Monoclinic Lu2Zr2O7 from first principles

Lu2Zr2O7 was built from Y2Zr2O7 (C2/m) by replacing Y by Lu.

The geometry is from r2SCAN (our DFT code, 500 eV cutoff) under symmetry constraints. Single-point runs followed with the hybrid HSE06 (our DFT code). Values from PBEsol (our DFT code) follow a separate relaxation.

Computing times, on virtual CPUs of a shared AMD EPYC server
Method | k-points | One run
r2SCAN (our DFT code) | 4×4×4 | 47 s on 1 CPU
r2SCAN (VASP) | 4×4×4 | not given
PBEsol (our DFT code) | 4×4×4 | 20 s on 1 CPU
r2SCAN+rVV10 (VASP) | 4×4×4 | not given
TASK (VASP) | 4×4×4 | not given
HSE06 (our DFT code) | 3×3×3 | 56 s on 1 CPU
DD-RSH-CAM (VASP) | 3×3×3 | not given
HSE06+BSE (VASP) | 4×4×4 | not given
One run is the wall time to compute the 11-atom cell from scratch, at fixed geometry with those k-points, plus any analysis of its bands, orbitals and charges, which differs between methods. One run of DD-RSH-CAM (VASP) leaves out the run for its permittivity. The time of a method with +BSE in its name includes its semilocal bands and screening, but not the run whose gap it borrows.

The crystal is monoclinic (C2/m). Its primitive cell in POSCAR format:
Lu2Zr2O7
1.0
3.428 -4.6377 0.0097
3.428 4.6377 0.0097
-0.9779 0 5.4508
O Lu Zr
7 2 2
Direct
0 0 0.5
0.4422 0.4422 0.7355
0.5578 0.5578 0.2645
0.0549 0.4098 0.199
0.9451 0.5902 0.801
0.5902 0.9451 0.801
0.4098 0.0549 0.199
0.6898 0.3102 0
0.3102 0.6898 0
0.2571 0.2571 0.3993
0.7429 0.7429 0.6007

Lu has 6 O at 2.16 to 2.30 Å; Zr has 5 O at 1.94 to 2.31 Å.

At 0 K, PBEsol finds it unstable against strain.

Property | r2SCAN | HSE06 | PBEsol
Band gap (eV) | 4.64 | 5.82 | 4.09
Formation energy (eV/atom) | −3.686 | n/a | −3.447
Volume per atom (Å³) | 15.76 | n/a | 15.59
Mean static permittivity | n/a | n/a | 11.5
Harmonic-mean electron mass (m_e) | 0.499 | n/a | 0.492
Harmonic-mean hole mass (m_e) | 2.03 | n/a | 1.87

In r2SCAN the gap is indirect; the valence edge is mainly O p. The hybrid DD-RSH-CAM in the program VASP disagrees on the band gap, giving 7.45 eV. Excitons were added by the Bethe-Salpeter equation (HSE06+BSE, in VASP), on PBEsol bands moved rigidly to the gap of HSE06. The equation's k-mesh and limited bands can put its refractive index 5% off, or 10% near the absorption edge. HSE06's gap is often 1 to 3 eV too narrow in a wide-gap crystal, and about 1 eV in a thin film, which puts the excitons too low by as much, and an index up to 15% too high. In HSE06+BSE, the mean refractive index at 589 nm is 2.00.

A sample of this composition has been made, with a cell that fits R-3 (Hájek et al., 2026).